Relaxed structures: CaPt3PdB

In CaPt3PdB, one Pd atom in 6 was replaced by Cu, In or Au. All runs used one cell of 36 atoms, in which the atoms and the lattice relaxed.

CaPt3PdB (P6/mmm), relaxed in PBEsol:
{"group": "P6/mmm", "cell": {"a": 5.413, "c": 7.523}, "sites": [["B", "2d", "1/3", "2/3", 0.5], ["Ca", "1a", 0, 0, 0], ["Ca", "1b", 0, 0, 0.5], ["Pd", "2c", "1/3", "2/3", 0], ["Pt", "6i", 0, 0.5, 0.3004]]}

CaPt3PdB (P6/mmm), relaxed in r2SCAN+SOC:
{"group": "P6/mmm", "cell": {"a": 5.438, "c": 7.567}, "sites": [["B", "2d", "1/3", "2/3", 0.5], ["Ca", "1a", 0, 0, 0], ["Ca", "1b", 0, 0, 0.5], ["Pd", "2c", "1/3", "2/3", 0], ["Pt", "6i", 0, 0.5, 0.3009]]}

CaPt3PdB (started in P6/mmm), relaxed in HSE06:
{"group": "P-31m", "cell": {"a": 5.446, "c": 7.576}, "sites": [["B", "2d", "1/3", "2/3", 0.5], ["Ca", "1a", 0, 0, 0], ["Ca", "1b", 0, 0, 0.5], ["Pd", "2c", "1/3", "2/3", 0], ["Pt", "6k", 0, 0.4998, 0.3033]]}

Cu substituting for Pd in CaPt3PdB (P6/mmm), 1 in 6, relaxed in r2SCAN:
{"group": "R32", "cell": {"a": 9.445, "c": 22.512}, "sites": [["B", "3a", 0, 0, 0], ["B", "6c", 0, 0, 0.3362], ["B", "9d", 0, 0.3343, 0], ["Ca", "9d", 0, 0.6662, 0], ["Ca", "9e", 0, 0.6671, 0.5], ["Cu", "3b", 0, 0, 0.5], ["Pd", "6c", 0, 0, 0.1672], ["Pd", "9e", 0, 0.3408, 0.5], ["Pt", "18f", 0.0002, 0.1671, 0.066], ["Pt", "18f", 0.0007, 0.1665, 0.4027], ["Pt", "18f", 0.0008, 0.1665, 0.2685]]}

Cu substituting for Pd in CaPt3PdB (P6/mmm), 1 in 6, relaxed in PBEsol:
{"group": "R32", "cell": {"a": 9.388, "c": 22.389}, "sites": [["B", "3a", 0, 0, 0], ["B", "6c", 0, 0, 0.336], ["B", "9d", 0, 0.3347, 0], ["Ca", "9d", 0, 0.6661, 0], ["Ca", "9e", 0, 0.6675, 0.5], ["Cu", "3b", 0, 0, 0.5], ["Pd", "6c", 0, 0, 0.167], ["Pd", "9e", 0, 0.3407, 0.5], ["Pt", "18f", 0, 0.1671, 0.0662], ["Pt", "18f", 0.0007, 0.1667, 0.4028], ["Pt", "18f", 0.0008, 0.1664, 0.2679]]}

Cu substituting for Pd in CaPt3PdB (P6/mmm), 1 in 6, relaxed in r2SCAN+SOC:
{"group": "R32", "cell": {"a": 9.432, "c": 22.505}, "sites": [["B", "3a", 0, 0, 0], ["B", "6c", 0, 0, 0.3359], ["B", "9d", 0, 0.3345, 0], ["Ca", "9d", 0, 0.6662, 0], ["Ca", "9e", 0, 0.6664, 0.5], ["Cu", "3b", 0, 0, 0.5], ["Pd", "6c", 0, 0, 0.1671], ["Pd", "9e", 0, 0.3393, 0.5], ["Pt", "18f", 0.0003, 0.1672, 0.0661], ["Pt", "18f", 0.0007, 0.1666, 0.4026], ["Pt", "18f", 0.0009, 0.1665, 0.2682]]}

Cu substituting for Pd in CaPt3PdB (P6/mmm), 1 in 6, relaxed in HSE06:
{"group": "R32", "cell": {"a": 9.454, "c": 22.527}, "sites": [["B", "3a", 0, 0, 0], ["B", "6c", 0, 0, 0.3356], ["B", "9d", 0, 0.3337, 0], ["Ca", "9d", 0, 0.6664, 0], ["Ca", "9e", 0, 0.6627, 0.5], ["Cu", "3b", 0, 0, 0.5], ["Pd", "6c", 0, 0, 0.1672], ["Pd", "9e", 0, 0.3363, 0.5], ["Pt", "18f", 0, 0.1669, 0.0655], ["Pt", "18f", 0.0005, 0.1666, 0.4012], ["Pt", "18f", 0.0005, 0.1665, 0.2688]]}

In substituting for Pd in CaPt3PdB (P6/mmm), 1 in 6, relaxed in r2SCAN:
{"group": "R32", "cell": {"a": 9.493, "c": 22.658}, "sites": [["B", "3a", 0, 0, 0], ["B", "6c", 0, 0, 0.331], ["B", "9d", 0, 0.3294, 0], ["Ca", "9d", 0, 0.668, 0], ["Ca", "9e", 0, 0.6354, 0.5], ["In", "3b", 0, 0, 0.5], ["Pd", "6c", 0, 0, 0.167], ["Pd", "9e", 0, 0.3152, 0.5], ["Pt", "18f", 0.0005, 0.1676, 0.7331], ["Pt", "18f", 0.0007, 0.1663, 0.0669], ["Pt", "18f", 0.0011, 0.1675, 0.603]]}

In substituting for Pd in CaPt3PdB (P6/mmm), 1 in 6, relaxed in PBEsol:
{"group": "R32", "cell": {"a": 9.439, "c": 22.521}, "sites": [["B", "3a", 0, 0, 0], ["B", "6c", 0, 0, 0.3314], ["B", "9d", 0, 0.3293, 0], ["Ca", "9d", 0, 0.6681, 0], ["Ca", "9e", 0, 0.6381, 0.5], ["In", "3b", 0, 0, 0.5], ["Pd", "6c", 0, 0, 0.1671], ["Pd", "9e", 0, 0.3181, 0.5], ["Pt", "18f", 0.0004, 0.1674, 0.7333], ["Pt", "18f", 0.0006, 0.1663, 0.0671], ["Pt", "18f", 0.0009, 0.1677, 0.6026]]}

In substituting for Pd in CaPt3PdB (P6/mmm), 1 in 6, relaxed in r2SCAN+SOC:
{"group": "R32", "cell": {"a": 9.477, "c": 22.656}, "sites": [["B", "3a", 0, 0, 0], ["B", "6c", 0, 0, 0.3311], ["B", "9d", 0, 0.3293, 0], ["Ca", "9d", 0, 0.668, 0], ["Ca", "9e", 0, 0.6363, 0.5], ["In", "3b", 0, 0, 0.5], ["Pd", "6c", 0, 0, 0.1671], ["Pd", "9e", 0, 0.3154, 0.5], ["Pt", "18f", 0.0005, 0.1676, 0.7332], ["Pt", "18f", 0.0006, 0.1663, 0.067], ["Pt", "18f", 0.001, 0.1675, 0.6028]]}

In substituting for Pd in CaPt3PdB (P6/mmm), 1 in 6, relaxed in HSE06:
{"group": "R32", "cell": {"a": 9.497, "c": 22.653}, "sites": [["B", "3a", 0, 0, 0], ["B", "6c", 0, 0, 0.331], ["B", "9d", 0, 0.3296, 0], ["Ca", "9d", 0, 0.668, 0], ["Ca", "9e", 0, 0.634, 0.5], ["In", "3b", 0, 0, 0.5], ["Pd", "6c", 0, 0, 0.1671], ["Pd", "9e", 0, 0.3152, 0.5], ["Pt", "18f", 0.0002, 0.1674, 0.7323], ["Pt", "18f", 0.0009, 0.1665, 0.0661], ["Pt", "18f", 0.001, 0.1672, 0.6033]]}

Au substituting for Pd in CaPt3PdB (P6/mmm), 1 in 6, relaxed in r2SCAN:
{"group": "R32", "cell": {"a": 9.45, "c": 22.714}, "sites": [["Au", "3b", 0, 0, 0.5], ["B", "3a", 0, 0, 0], ["B", "6c", 0, 0, 0.3331], ["B", "9d", 0, 0.3323, 0], ["Ca", "9d", 0, 0.6671, 0], ["Ca", "9e", 0, 0.6603, 0.5], ["Pd", "6c", 0, 0, 0.1668], ["Pd", "9e", 0, 0.3335, 0.5], ["Pt", "18f", 0.0002, 0.1677, 0.6013], ["Pt", "18f", 0.0008, 0.1667, 0.9337], ["Pt", "18f", 0.0008, 0.1668, 0.7329]]}

Au substituting for Pd in CaPt3PdB (P6/mmm), 1 in 6, relaxed in PBEsol:
{"group": "R32", "cell": {"a": 9.395, "c": 22.58}, "sites": [["Au", "3b", 0, 0, 0.5], ["B", "3a", 0, 0, 0], ["B", "6c", 0, 0, 0.3332], ["B", "9d", 0, 0.3322, 0], ["Ca", "9d", 0, 0.6671, 0], ["Ca", "9e", 0, 0.6609, 0.5], ["Pd", "6c", 0, 0, 0.1668], ["Pd", "9e", 0, 0.3333, 0.5], ["Pt", "18f", 0.0003, 0.1678, 0.601], ["Pt", "18f", 0.0007, 0.1666, 0.9334], ["Pt", "18f", 0.0007, 0.1668, 0.7331]]}

Au substituting for Pd in CaPt3PdB (P6/mmm), 1 in 6, relaxed in r2SCAN+SOC:
{"group": "R32", "cell": {"a": 9.439, "c": 22.696}, "sites": [["Au", "3b", 0, 0, 0.5], ["B", "3a", 0, 0, 0], ["B", "6c", 0, 0, 0.3331], ["B", "9d", 0, 0.3324, 0], ["Ca", "9d", 0, 0.6671, 0], ["Ca", "9e", 0, 0.6607, 0.5], ["Pd", "6c", 0, 0, 0.1668], ["Pd", "9e", 0, 0.3333, 0.5], ["Pt", "18f", 0.0002, 0.1676, 0.6011], ["Pt", "18f", 0.0007, 0.1666, 0.9336], ["Pt", "18f", 0.0008, 0.1668, 0.7329]]}

Au substituting for Pd in CaPt3PdB (P6/mmm), 1 in 6, relaxed in HSE06:
{"group": "R32", "cell": {"a": 9.461, "c": 22.697}, "sites": [["Au", "3b", 0, 0, 0.5], ["B", "3a", 0, 0, 0], ["B", "6c", 0, 0, 0.3331], ["B", "9d", 0, 0.3323, 0], ["Ca", "9d", 0, 0.667, 0], ["Ca", "9e", 0, 0.6585, 0.5], ["Pd", "6c", 0, 0, 0.1668], ["Pd", "9e", 0, 0.3327, 0.5], ["Pt", "18f", 0.0002, 0.1675, 0.6018], ["Pt", "18f", 0.0006, 0.1666, 0.9344], ["Pt", "18f", 0.0007, 0.1668, 0.7321]]}
